Relaxed structures: Mg2GeSiN4

A uniaxial stress strained Mg2GeSiN4 along [100]. Positive strain is tensile. Indices refer to the conventional cell of the ordered crystal (Pc). The atoms and the rest of the lattice relaxed, so that the only stress is the imposed one.

Mg2GeSiN4 (Pc), +1.2% uniaxial strain along [100], relaxed in PBEsol (VASP):
{"group": "Pc", "cell": {"a": 5.147, "b": 5.38, "c": 8.293, "beta": 128.21}, "sites": [["Ge", "2a", 0.6256, 0.1776, 0.6258], ["Mg", "2a", 0.1155, 0.1689, 0.1227], ["Mg", "2a", 0.368, 0.3386, 0.8763], ["N", "2a", 0.2347, 0.3042, 0.3942], ["N", "2a", 0.5566, 0.1562, 0.1538], ["N", "2a", 0.7578, 0.3655, 0.8553], ["N", "2a", 0.9588, 0.1955, 0.597], ["Si", "2a", 0.8751, 0.3213, 0.3749]]}

Mg2GeSiN4 (Pc), +2.4% uniaxial strain along [100], relaxed in PBEsol (VASP):
{"group": "Pc", "cell": {"a": 5.208, "b": 5.373, "c": 8.313, "beta": 128.64}, "sites": [["Ge", "2a", 0.626, 0.1777, 0.6256], ["Mg", "2a", 0.1176, 0.1685, 0.123], ["Mg", "2a", 0.3697, 0.3391, 0.8761], ["N", "2a", 0.2325, 0.3044, 0.3943], ["N", "2a", 0.5561, 0.156, 0.1536], ["N", "2a", 0.7575, 0.3657, 0.8554], ["N", "2a", 0.957, 0.1953, 0.5971], ["Si", "2a", 0.8757, 0.3213, 0.3751]]}

Mg2GeSiN4 (Pc), +3.6% uniaxial strain along [100], relaxed in PBEsol (VASP):
{"group": "Pc", "cell": {"a": 5.269, "b": 5.368, "c": 8.335, "beta": 129.05}, "sites": [["Ge", "2a", 0.6264, 0.1777, 0.6253], ["Mg", "2a", 0.1194, 0.168, 0.1232], ["Mg", "2a", 0.3711, 0.3396, 0.8759], ["N", "2a", 0.2305, 0.3046, 0.3943], ["N", "2a", 0.5557, 0.1558, 0.1534], ["N", "2a", 0.7574, 0.3658, 0.8555], ["N", "2a", 0.9553, 0.1951, 0.5971], ["Si", "2a", 0.8762, 0.3212, 0.3753]]}

Mg2GeSiN4 (Pc), +3.6% uniaxial strain along [100], other dimensions held, relaxed in PBEsol (VASP):
{"group": "Pc", "cell": {"a": 5.269, "b": 5.387, "c": 8.388, "beta": 128.75}, "sites": [["Ge", "2a", 0.6261, 0.1782, 0.6254], ["Mg", "2a", 0.1182, 0.1684, 0.1232], ["Mg", "2a", 0.37, 0.3392, 0.8759], ["N", "2a", 0.2317, 0.3037, 0.3949], ["N", "2a", 0.5574, 0.1558, 0.1542], ["N", "2a", 0.7577, 0.3658, 0.8549], ["N", "2a", 0.9549, 0.1961, 0.5963], ["Si", "2a", 0.876, 0.3209, 0.3752]]}
